Relaxed structures: Al7As4Sb3

Biaxial strain was applied to Al7As4Sb3 in the (0001) plane. Positive strain is tensile. Indices refer to the conventional cell of the ordered crystal (R3m). On the cubic axes of the simpler crystal in which As and Sb aren't told apart, (0001) is of the type {111}. The atoms and the rest of the lattice relaxed, so that the only stress is the imposed one.

Al7As4Sb3 (R3m), -0.5% biaxial strain in the (0001) plane, relaxed in PBE (Quantum ESPRESSO):
{"group": "R3m", "cell": {"a": 4.183, "c": 72.337}, "sites": [["Al", "3a", 0, 0, 0.1438], ["Al", "3a", 0, 0, 0.2849], ["Al", "3a", 0, 0, 0.4321], ["Al", "3a", 0, 0, 0.5733], ["Al", "3a", 0, 0, 0.7144], ["Al", "3a", 0, 0, 0.8555], ["Al", "3a", 0, 0, 0.9967], ["As", "3a", 0, 0, 0.1782], ["As", "3a", 0, 0, 0.3194], ["As", "3a", 0, 0, 0.4664], ["As", "3a", 0, 0, 0.6076], ["Sb", "3a", 0, 0, 0.0338], ["Sb", "3a", 0, 0, 0.7514], ["Sb", "3a", 0, 0, 0.8926]]}

Al7As4Sb3 (R3m), +0.5% biaxial strain in the (0001) plane, relaxed in PBE (Quantum ESPRESSO):
{"group": "R3m", "cell": {"a": 4.225, "c": 71.981}, "sites": [["Al", "3a", 0, 0, 0.1436], ["Al", "3a", 0, 0, 0.2848], ["Al", "3a", 0, 0, 0.4319], ["Al", "3a", 0, 0, 0.5731], ["Al", "3a", 0, 0, 0.7143], ["Al", "3a", 0, 0, 0.8554], ["Al", "3a", 0, 0, 0.9966], ["As", "3a", 0, 0, 0.1782], ["As", "3a", 0, 0, 0.3194], ["As", "3a", 0, 0, 0.4665], ["As", "3a", 0, 0, 0.6076], ["Sb", "3a", 0, 0, 0.0339], ["Sb", "3a", 0, 0, 0.7515], ["Sb", "3a", 0, 0, 0.8927]]}

Al7As4Sb3 (R3m), +1% biaxial strain in the (0001) plane, relaxed in PBE (Quantum ESPRESSO):
{"group": "R3m", "cell": {"a": 4.246, "c": 71.81}, "sites": [["Al", "3a", 0, 0, 0.0034], ["Al", "3a", 0, 0, 0.1446], ["Al", "3a", 0, 0, 0.2857], ["Al", "3a", 0, 0, 0.4269], ["Al", "3a", 0, 0, 0.5681], ["Al", "3a", 0, 0, 0.7152], ["Al", "3a", 0, 0, 0.8564], ["As", "3a", 0, 0, 0.3923], ["As", "3a", 0, 0, 0.5335], ["As", "3a", 0, 0, 0.6805], ["As", "3a", 0, 0, 0.8217], ["Sb", "3a", 0, 0, 0.1072], ["Sb", "3a", 0, 0, 0.2484], ["Sb", "3a", 0, 0, 0.966]]}

Al7As4Sb3 (R3m), +1% biaxial strain in the (0001) plane, other dimensions held, relaxed in PBE (Quantum ESPRESSO):
{"group": "R3m", "cell": {"a": 4.246, "c": 72.162}, "sites": [["Al", "3a", 0, 0, 0.0034], ["Al", "3a", 0, 0, 0.1445], ["Al", "3a", 0, 0, 0.2857], ["Al", "3a", 0, 0, 0.4269], ["Al", "3a", 0, 0, 0.5681], ["Al", "3a", 0, 0, 0.7151], ["Al", "3a", 0, 0, 0.8564], ["As", "3a", 0, 0, 0.3923], ["As", "3a", 0, 0, 0.5335], ["As", "3a", 0, 0, 0.6805], ["As", "3a", 0, 0, 0.8218], ["Sb", "3a", 0, 0, 0.1072], ["Sb", "3a", 0, 0, 0.2485], ["Sb", "3a", 0, 0, 0.966]]}
